Relaxed structures: Sn6SiO8

In Sn6SiO8, one Sn atom in 12 was replaced by Ga or Bi. All runs used one cell of 30 atoms, in which the atoms and the lattice relaxed.

Sn6SiO8 (I-4m2), relaxed in r2SCAN:
{"group": "I-4m2", "cell": {"a": 7.325, "c": 10.358}, "sites": [["O", "8i", 0, 0.2071, 0.8964], ["O", "8i", 0, 0.3159, 0.158], ["Si", "2c", 0, 0.5, 0.25], ["Sn", "4e", 0, 0, 0.2411], ["Sn", "8g", 0.2411, 0.2411, 0]]}

Sn6SiO8 (I-4m2), relaxed in PBEsol:
{"group": "I-4m2", "cell": {"a": 7.277, "c": 10.289}, "sites": [["O", "8i", 0, 0.2118, 0.8941], ["O", "8i", 0, 0.3143, 0.1571], ["Si", "2c", 0, 0.5, 0.25], ["Sn", "4e", 0, 0, 0.2432], ["Sn", "8g", 0.2431, 0.2431, 0]]}

Ga substituting for Sn in Sn6SiO8 (I-4m2), 1 in 12, spin-polarized, relaxed in r2SCAN:
{"group": "Pmm2", "cell": {"a": 7.313, "b": 7.343, "c": 10.142}, "sites": [["Ga", "1a", 0, 0, 0.7764], ["O", "2e", 0.2058, 0, 0.1031], ["O", "2e", 0.3143, 0, 0.8418], ["O", "2f", 0.1845, 0.5, 0.3423], ["O", "2f", 0.2918, 0.5, 0.6075], ["O", "2g", 0, 0.2046, 0.8872], ["O", "2g", 0, 0.3154, 0.1557], ["O", "2h", 0.5, 0.1847, 0.6577], ["O", "2h", 0.5, 0.2924, 0.3966], ["Si", "1b", 0, 0.5, 0.2487], ["Si", "1c", 0.5, 0, 0.7497], ["Sn", "1a", 0, 0, 0.2439], ["Sn", "1d", 0.5, 0.5, 0.2573], ["Sn", "1d", 0.5, 0.5, 0.7469], ["Sn", "4i", 0.241, 0.2392, 0.9955], ["Sn", "4i", 0.258, 0.2587, 0.5029]]}

Ga substituting for Sn in Sn6SiO8 (I-4m2), 1 in 12, spin-polarized, relaxed in PBEsol:
{"group": "Pmm2", "cell": {"a": 7.283, "b": 7.289, "c": 10.032}, "sites": [["Ga", "1a", 0, 0, 0.7694], ["O", "2e", 0.21, 0, 0.1067], ["O", "2e", 0.313, 0, 0.8432], ["O", "2f", 0.1861, 0.5, 0.3435], ["O", "2f", 0.2872, 0.5, 0.6105], ["O", "2g", 0, 0.2078, 0.8837], ["O", "2g", 0, 0.3132, 0.1555], ["O", "2h", 0.5, 0.1866, 0.6571], ["O", "2h", 0.5, 0.2878, 0.3939], ["Si", "1b", 0, 0.5, 0.2492], ["Si", "1c", 0.5, 0, 0.7503], ["Sn", "1a", 0, 0, 0.2473], ["Sn", "1d", 0.5, 0.5, 0.2543], ["Sn", "1d", 0.5, 0.5, 0.7499], ["Sn", "4i", 0.2417, 0.2409, 0.995], ["Sn", "4i", 0.2561, 0.2565, 0.5028]]}

Ga substituting for Sn in Sn6SiO8 (I-4m2), 1 in 12, spin-polarized, relaxed in HSE06:
{"group": "Pmm2", "cell": {"a": 7.314, "b": 7.352, "c": 10.203}, "sites": [["Ga", "1a", 0, 0, 0.7797], ["O", "2e", 0.2054, 0, 0.1023], ["O", "2e", 0.3146, 0, 0.8416], ["O", "2f", 0.1841, 0.5, 0.3417], ["O", "2f", 0.2924, 0.5, 0.6063], ["O", "2g", 0, 0.2047, 0.8888], ["O", "2g", 0, 0.316, 0.1558], ["O", "2h", 0.5, 0.1841, 0.6578], ["O", "2h", 0.5, 0.293, 0.3971], ["Si", "1b", 0, 0.5, 0.2486], ["Si", "1c", 0.5, 0, 0.7496], ["Sn", "1a", 0, 0, 0.2422], ["Sn", "1d", 0.5, 0.5, 0.2588], ["Sn", "1d", 0.5, 0.5, 0.7447], ["Sn", "4i", 0.2409, 0.2388, 0.996], ["Sn", "4i", 0.2586, 0.2593, 0.5024]]}

Bi substituting for Sn in Sn6SiO8 (I-4m2), 1 in 12, spin-polarized, relaxed in PBEsol:
{"group": "Pmm2", "cell": {"a": 7.272, "b": 7.46, "c": 9.952}, "sites": [["Bi", "1a", 0, 0, 0.2722], ["O", "2e", 0.2118, 0, 0.1189], ["O", "2e", 0.3128, 0, 0.8419], ["O", "2f", 0.1864, 0.5, 0.3406], ["O", "2f", 0.2877, 0.5, 0.6067], ["O", "2g", 0, 0.2037, 0.8927], ["O", "2g", 0, 0.3192, 0.1508], ["O", "2h", 0.5, 0.1839, 0.6536], ["O", "2h", 0.5, 0.2931, 0.3885], ["Si", "1b", 0, 0.5, 0.2457], ["Si", "1c", 0.5, 0, 0.7478], ["Sn", "1a", 0, 0, 0.7487], ["Sn", "1d", 0.5, 0.5, 0.2459], ["Sn", "1d", 0.5, 0.5, 0.749], ["Sn", "4i", 0.2409, 0.2376, 0.0038], ["Sn", "4i", 0.257, 0.2627, 0.4971]]}
